Relaxed structures: IrCo

In IrCo, every Ir atom was replaced by Fe, Ru or Rh. Each began in the structure of IrCo, and the atoms and the lattice relaxed within its symmetry.

IrCo (R-3m), spin-polarized, relaxed in PBEsol (VASP):
{"group": "R-3m", "cell": {"a": 2.632, "c": 12.407}, "sites": [["Co", "3b", 0, 0, 0.5], ["Ir", "3a", 0, 0, 0]]}

RhCo (R-3m), spin-polarized, relaxed in PBEsol (VASP):
{"group": "R-3m", "cell": {"a": 2.604, "c": 12.482}, "sites": [["Co", "3b", 0, 0, 0.5], ["Rh", "3a", 0, 0, 0]]}

FeCo (R-3m), held on the lattice of IrCo, spin-polarized, relaxed in PBEsol (VASP):
{"group": "R-3m", "cell": {"a": 2.633, "c": 12.407}, "sites": [["Co", "3b", 0, 0, 0.5], ["Fe", "3a", 0, 0, 0]]}
